Relaxed structures: PdAuCu2Sn2

Films of PdAuCu2Sn2 with (100) faces were cut to different thicknesses. Each has the bulk's composition, and bare surfaces. The in-plane lattice was held at the bulk's, and all atoms relaxed.

PdAuCu2Sn2 (I4mm), relaxed in PBE (VASP):
{"group": "I4mm", "cell": {"a": 4.006, "c": 13.409}, "sites": [["Au", "2a", 0, 0, 0.1285], ["Cu", "4b", 0, 0.5, 0.4978], ["Pd", "2a", 0, 0, 0.8684], ["Sn", "2a", 0, 0, 0.3412], ["Sn", "2a", 0, 0, 0.6663]]}

The (100) surface of PdAuCu2Sn2 (I4mm), 4.0 Å film, relaxed in PBE (VASP):
12
Lattice="4.0056 0 0 0 13.4102 0 0 0 15.0053" pbc="T T F"
Sn 2.003 2.091 6.463
Au 2.003 4.862 6.483
Sn 2.003 11.283 6.471
Cu 0 13.365 6.63
Pd 2.003 8.625 6.712
Cu 0 6.71 6.781
Cu 2.003 0.004 8.224
Pd 0 1.92 8.294
Cu 2.003 6.66 8.375
Sn 0 4.578 8.534
Sn 0 8.796 8.542
Au 0 11.567 8.522

The (100) surface of PdAuCu2Sn2 (I4mm), 6.0 Å film, relaxed in PBE (VASP):
18
Lattice="4.0056 0 0 0 13.4102 0 0 0 17.0105" pbc="T T F"
Cu 0 0.04 6.532
Sn 2.003 2.052 6.509
Au 2.003 4.89 6.483
Sn 2.003 11.301 6.461
Pd 2.003 8.55 6.737
Cu 0 6.698 6.871
Cu 2.003 0.039 8.505
Pd 0 1.777 8.505
Sn 0 4.412 8.505
Cu 2.003 6.629 8.505
Sn 0 8.946 8.505
Au 0 11.712 8.505
Cu 0 6.698 10.139
Pd 2.003 8.55 10.274
Cu 0 0.04 10.479
Sn 2.003 2.052 10.501
Au 2.003 4.89 10.527
Sn 2.003 11.301 10.55

The (100) surface of PdAuCu2Sn2 (I4mm), 8.0 Å film, relaxed in PBE (VASP):
24
Lattice="4.0056 0 0 0 13.4102 0 0 0 19.0158" pbc="T T F"
Au 2.003 4.85 6.429
Sn 2.003 11.379 6.477
Pd 2.003 8.6 6.618
Cu 0 0.039 6.687
Sn 2.003 1.987 6.67
Cu 0 6.691 6.712
Sn 0 4.441 8.424
Cu 2.003 6.675 8.35
Sn 0 8.902 8.366
Au 0 11.686 8.596
Pd 0 1.776 8.688
Cu 2.003 0.026 8.835
Cu 0 6.731 10.181
Pd 2.003 8.481 10.327
Au 2.003 4.981 10.42
Sn 2.003 2.197 10.65
Sn 2.003 11.146 10.592
Cu 0 13.38 10.666
Cu 2.003 6.744 12.329
Sn 0 8.692 12.346
Cu 2.003 13.396 12.304
Pd 0 1.894 12.398
Sn 0 4.674 12.539
Au 0 11.555 12.587
